Crystal record: Ag2CdGeSe2S2 (P1)

Ag2CdGeSe2S2 was derived from Cu2ZnGeSe4 (I-4) by replacing Zn by Cd, then replacing 50% of the Se by S in an ordered pattern, then replacing Cu by Ag.

How was it computed?
Our DFT code relaxed the cell in HSE06, with our DFT code's soft PAW datasets, plane waves to 420 eV, Gaussian smearing of 0.02 eV, and energies, forces and stresses corrected to twice the k-points along each axis by r2SCAN's change. A copy was also relaxed with r2SCAN (our DFT code) and the machine-learned potential MACE-MPA-0.

Computing times, on virtual CPUs of a shared AMD EPYC server
Method | k-points | One run
HSE06 (our DFT code) | 3×3×4 | 81 s on 2 CPUs
r2SCAN (our DFT code) | 5×5×7 | 2.4 min on 2 CPUs
LAK (VASP) | 5×5×7 | not given
HLE17 (VASP) | 5×5×7 | not given
M06 (VASP) | 3×3×4 | not given
MACE-MPA-0 | n/a | under 1 s on 1 CPU
One run is the wall time to compute the 8-atom cell from scratch, at fixed geometry with those k-points, plus any analysis of its bands, orbitals and charges, which differs between methods. Semilocal runs correct the energies, forces and stresses of HSE06 (our DFT code) for a coarse k-mesh, and a single run's time leaves them out.

The formation energy's elemental references include the S8 molecule. The HSE06 k-mesh is coarse, which can put its gap about 0.05 eV off.

Where are the atoms?
The crystal is triclinic (P1). Its primitive cell in fractional coordinates:
a, b, c = 7.059, 7.013, 6.993 Å; α, β, γ = 129.72°, 129.89°, 73.5°
Ag 0.9717 0.0025 0.975
Ag 0.2595 0.7321 0.4924
Cd 0.5124 0.4991 0.0106
Ge 0.7532 0.2603 0.513
S 0.8607 0.3689 0.9546
S 0.6438 0.587 0.5004
Se 0.4028 0.9121 0.0539
Se 0.096 0.138 0.5001

What is known of its stability?
At 0 K, HSE06 finds no imaginary vibration at the zone centre.

What does the calculation predict?
Property | HSE06 | r2SCAN | MACE-MPA-0
Band gap (eV) | 1.54 | 0.93 | n/a
Formation energy (eV/atom) | −0.434 | −0.419 | −0.336
Volume per atom (Å³) | 24.95 | 24.64 | 25.59
Bulk modulus (GPa) | n/a | n/a | 46

In HSE06 the gap is direct. M06 typically makes a semiconductor's gap 0.5 eV too wide. The hybrid M06 in the program VASP disagrees on the band gap, giving 2.10 eV. PBEsol in our DFT code disagrees on the band gap, giving 0.37 eV.